Relaxed structures: CdHg4Te5

Films of CdHg4Te5 with (11-20) faces were cut to different thicknesses. Each has the bulk's composition, and bare surfaces. Indices refer to the conventional cell of the ordered crystal (R3m). On the cubic axes of the simpler crystal in which Cd and Hg aren't told apart, (11-20) is of the type {110}. The in-plane lattice was held at the bulk's, and all atoms relaxed.

The (11-20) surface of CdHg4Te5 (R3m), 4.6 Å film, relaxed in PBEsol (Quantum ESPRESSO):
20
Lattice="18.9925 0.0016 0 -1.1223 7.9152 0 0 0 15.3052" pbc="T T F"
Te 17.73 1.341 6.245
Te 9.89 2.944 6.241
Te 2.07 4.535 6.232
Te 13.247 6.099 6.24
Te 5.417 7.698 6.236
Hg 15.245 0.613 7.287
Hg 7.407 2.218 7.279
Cd -0.385 3.76 7.296
Hg 10.763 5.379 7.28
Hg 2.937 6.976 7.279
Hg 11.325 1.422 8.025
Hg 3.498 3.019 8.027
Hg 14.684 4.571 8.018
Hg 6.846 6.175 8.026
Cd -0.946 7.717 8.009
Te 2.631 0.577 9.073
Te 13.809 2.141 9.065
Te 5.978 3.74 9.069
Te 17.169 5.298 9.06
Te 9.329 6.902 9.064

The (11-20) surface of CdHg4Te5 (R3m), 6.9 Å film, relaxed in PBEsol (Quantum ESPRESSO):
30
Lattice="18.9925 0.0016 0 -1.1223 7.9152 0 0 0 17.6104" pbc="T T F"
Te 17.905 1.183 6.327
Te 10.043 2.779 6.308
Te 2.224 4.336 6.295
Te 13.409 5.951 6.309
Te 5.59 7.52 6.306
Hg 15.295 0.602 7.04
Hg 7.433 2.182 7.03
Cd -0.384 3.76 7.031
Hg 10.799 5.348 7.024
Hg 2.986 6.903 7.01
Cd 18.83 0.2 8.805
Te 2.66 0.555 8.805
Hg 10.932 1.829 8.805
Te 13.795 2.151 8.805
Hg 3.086 3.409 8.805
Te 5.957 3.734 8.805
Hg 14.268 4.987 8.805
Te 17.148 5.313 8.805
Hg 6.474 6.564 8.805
Te 9.331 6.905 8.805
Hg 15.295 0.602 10.57
Hg 7.433 2.182 10.58
Cd -0.384 3.76 10.579
Hg 10.799 5.348 10.587
Hg 2.986 6.903 10.6
Te 17.905 1.183 11.283
Te 10.043 2.779 11.302
Te 2.224 4.336 11.316
Te 13.409 5.951 11.301
Te 5.59 7.52 11.305

The (11-20) surface of CdHg4Te5 (R3m), 9.2 Å film, relaxed in PBEsol (Quantum ESPRESSO):
40
Lattice="18.9925 0.0016 0 -1.1223 7.9152 0 0 0 19.9156" pbc="T T F"
Te 9.984 2.846 6.234
Te 2.188 4.432 6.222
Te 13.347 6.004 6.248
Te 5.505 7.605 6.234
Te 17.863 1.225 6.272
Hg 15.32 0.576 7.178
Hg 7.455 2.172 7.186
Cd -0.327 3.724 7.166
Hg 10.816 5.329 7.184
Hg 2.972 6.928 7.177
Hg 11.125 1.58 8.418
Hg 6.661 6.353 8.419
Hg 3.311 3.224 8.457
Hg 14.442 4.768 8.479
Cd 18.91 0.119 8.606
Te 17.21 5.268 8.94
Te 2.691 0.516 9.016
Te 13.856 2.059 8.997
Te 6.044 3.667 9.024
Te 9.388 6.814 9.023
Te 9.949 2.857 10.893
Te 2.129 4.474 10.9
Te 13.295 6.017 10.919
Te 5.483 7.625 10.892
Te 17.771 1.31 10.976
Cd 18.349 4.077 11.31
Hg 15.004 0.81 11.437
Hg 7.222 2.396 11.497
Hg 10.564 5.538 11.497
Hg 2.749 7.182 11.459
Hg 11.377 1.371 12.731
Hg 3.533 2.97 12.739
Hg 14.759 4.534 12.738
Hg 6.893 6.13 12.73
Cd -0.888 7.681 12.75
Te 17.301 5.183 13.643
Te 2.749 0.475 13.693
Te 13.908 2.047 13.667
Te 6.066 3.648 13.682
Te 9.423 6.804 13.682
